Relaxed structures: LiFeAs

Films of LiFeAs with (100) faces were cut to different thicknesses. Each has the bulk's composition, and bare surfaces. The in-plane lattice was held at the bulk's, and all atoms relaxed.

LiFeAs (P4/nmm), relaxed in PBEsol (GPAW) (doubtful):
{"group": "P4/nmm", "origin": 2, "cell": {"a": 3.745, "c": 6.093}, "sites": [["As", "2c", 0.25, 0.25, 0.7244], ["Fe", "2b", 0.25, 0.75, 0.5], ["Li", "2c", 0.25, 0.25, 0.1648]]}

LiFeAs (P4/nmm), relaxed in PBE (CP2K) (doubtful):
{"group": "P4/nmm", "origin": 2, "cell": {"a": 3.789, "c": 6.129}, "sites": [["As", "2c", 0.25, 0.25, 0.7261], ["Fe", "2b", 0.25, 0.75, 0.5], ["Li", "2c", 0.25, 0.25, 0.1663]]}

The (100) surface of LiFeAs (P4/nmm), 3.7 Å film, relaxed in PBEsol (GPAW) (doubtful):
6
Lattice="3.7451 0 0 0 6.0891 0 0 0 14.868" pbc="T T F"
As 0 4.439 6.301
Li 0 0.971 6.47
Fe 1.873 3.183 6.835
Fe 0 2.906 8.033
Li 1.873 5.118 8.398
As 1.873 1.65 8.567

The (100) surface of LiFeAs (P4/nmm), 3.7 Å film, relaxed in PBE (CP2K) (doubtful):
6
Lattice="3.7887 0 0 0 6.1252 0 0 0 14.868" pbc="T T F"
As 0 4.462 6.274
Li 0 0.959 6.534
Fe 1.894 3.181 6.814
Fe 0 2.944 8.054
Li 1.894 5.166 8.334
As 1.894 1.664 8.594

The (100) surface of LiFeAs (P4/nmm), 5.6 Å film, relaxed in PBEsol (GPAW) (doubtful):
9
Lattice="3.7451 0 0 0 6.0891 0 0 0 16.7361" pbc="T T F"
Li 0 0.989 6.434
As 0 4.359 6.412
Fe 1.873 3.133 6.678
As 1.873 1.596 8.368
Fe 0 3.063 8.368
Li 1.873 5.108 8.368
Fe 1.873 3.133 10.058
Li 0 0.989 10.302
As 0 4.359 10.324

The (100) surface of LiFeAs (P4/nmm), 5.6 Å film, relaxed in PBE (CP2K) (doubtful):
9
Lattice="3.7887 0 0 0 6.1252 0 0 0 16.7361" pbc="T T F"
As 0 4.392 6.381
Li 0 0.989 6.457
Fe 1.894 3.156 6.658
As 1.894 1.601 8.368
Fe 0 3.085 8.368
Li 1.894 5.128 8.368
Fe 1.894 3.156 10.078
Li 0 0.989 10.279
As 0 4.392 10.356

The (100) surface of LiFeAs (P4/nmm), 7.5 Å film, relaxed in PBEsol (GPAW) (doubtful):
12
Lattice="3.7451 0 0 0 6.0891 0 0 0 18.6041" pbc="T T F"
Li 0 1.028 6.419
As 0 4.402 6.419
Fe 1.873 3.169 6.653
As 1.873 1.659 8.366
Fe 0 3.074 8.352
Li 1.873 5.114 8.368
Li 0 0.975 10.236
As 0 4.43 10.238
Fe 1.873 3.015 10.252
Fe 0 2.92 11.951
As 1.873 1.687 12.185
Li 1.873 5.061 12.185

The (100) surface of LiFeAs (P4/nmm), 7.5 Å film, relaxed in PBE (CP2K) (doubtful):
12
Lattice="3.7887 0 0 0 6.1252 0 0 0 18.6041" pbc="T T F"
Li 0 1.015 6.436
As 0 4.423 6.363
Fe 1.894 3.178 6.628
Fe 0 3.091 8.334
Li 1.894 5.129 8.345
As 1.894 1.655 8.367
As 0 4.47 10.238
Li 0 0.996 10.259
Fe 1.894 3.034 10.271
Fe 0 2.947 11.976
As 1.894 1.702 12.242
Li 1.894 5.111 12.169

The (100) surface of LiFeAs (P4/nmm), 9.3 Å film, relaxed in PBEsol (GPAW) (doubtful):
15
Lattice="3.7451 0 0 0 6.0891 0 0 0 20.4721" pbc="T T F"
Li 0 0.991 6.428
As 0 4.367 6.407
Fe 1.873 3.133 6.652
Fe 0 3.056 8.34
Li 1.873 5.098 8.349
As 1.873 1.64 8.379
Li 0 1.003 10.236
Fe 1.873 3.032 10.236
As 0 4.392 10.236
As 1.873 1.64 12.093
Fe 0 3.056 12.132
Li 1.873 5.098 12.123
Fe 1.873 3.133 13.82
Li 0 0.991 14.044
As 0 4.367 14.065

The (100) surface of LiFeAs (P4/nmm), 9.3 Å film, relaxed in PBE (CP2K) (doubtful):
15
Lattice="3.7887 0 0 0 6.1252 0 0 0 20.4721" pbc="T T F"
As 0 4.401 6.348
Li 0 0.99 6.432
Fe 1.894 3.155 6.618
Fe 0 3.076 8.311
Li 1.894 5.118 8.322
As 1.894 1.639 8.363
Li 0 1.023 10.236
Fe 1.894 3.053 10.236
As 0 4.429 10.236
As 1.894 1.639 12.11
Fe 0 3.076 12.161
Li 1.894 5.118 12.15
Fe 1.894 3.155 13.854
Li 0 0.99 14.04
As 0 4.401 14.125
